Tetragonal LuAlHF5 from first principles

LuAlHF5 was modelled from LuAlF6 (R-3) by replacing 16.7% of the F by H in an ordered pattern.

The geometry is from HSE06 (VASP, 520 eV cutoff) under symmetry constraints. Single-point runs followed with r2SCAN+D4 (VASP) and mTASK (VASP). Values from r2SCAN (VASP) follow a separate relaxation.

Computing times, on virtual CPUs of a shared AMD EPYC server
Method | k-points | One run
HSE06 (VASP) | 3×3×3 | 5.7 min on 6 CPUs
r2SCAN (VASP) | 6×6×6 | 3.5 min on 2 CPUs
r2SCAN+D4 (VASP) | 6×6×6 | 7.6 min on 2 CPUs
mTASK (VASP) | 6×6×6 | 5.4 min on 2 CPUs
DD-r2SCANH (VASP) | 3×3×3 | 4.2 min on 6 CPUs
One run is the wall time to compute the 8-atom cell from scratch, at fixed geometry with those k-points, plus any analysis of its bands, orbitals and charges, which differs between methods. One run of DD-r2SCANH (VASP) leaves out the run for its permittivity. Semilocal runs correct the energies, forces and stresses of HSE06 (VASP) for a coarse k-mesh, and a single run's time leaves them out.

mTASK is a more strongly nonlocal form of the meta-GGA TASK, made for the gaps of low-dimensional materials. The HSE06 k-mesh is coarse, which can put its gap about 0.05 eV off.

The crystal is tetragonal (I4mm). Its primitive cell in extended XYZ format, in Å:
8
Lattice="2.7958 1.5303 4.5062 -2.7958 1.5303 4.5062 0 -3.2283 4.5654" pbc="T T T"
H 0 -1.492 5.793
F 0 1.356 7.807
F -1.284 0.65 5.734
F 1.284 -0.833 7.832
F 1.284 0.65 5.734
F -1.284 -0.833 7.832
Al 0 -0.117 6.765
Lu 0 -3.194 4.59

Lu has 5 F at 2.13 to 2.14 and 1 H at 2.08 Å; Al has 5 F at 1.80 to 1.82 and 1 H at 1.68 Å.

At 0 K, PBEsol in the program GPAW finds it unstable, with imaginary vibration at the zone centre (down to 35i cm⁻¹).

Property | Method and value
Band gap (eV) | HSE06 gives 8.13, r2SCAN gives 7.07, r2SCAN+D4 gives 7.02, mTASK gives 9.95
Formation energy (eV/atom) | HSE06 gives −3.360, r2SCAN gives −3.461
Volume per atom (Å³) | HSE06 gives 15.05, r2SCAN gives 14.88
Harmonic-mean electron mass (m_e) | r2SCAN gives 2.526
Harmonic-mean hole mass (m_e) | r2SCAN gives 6.38

In HSE06 the gap is indirect.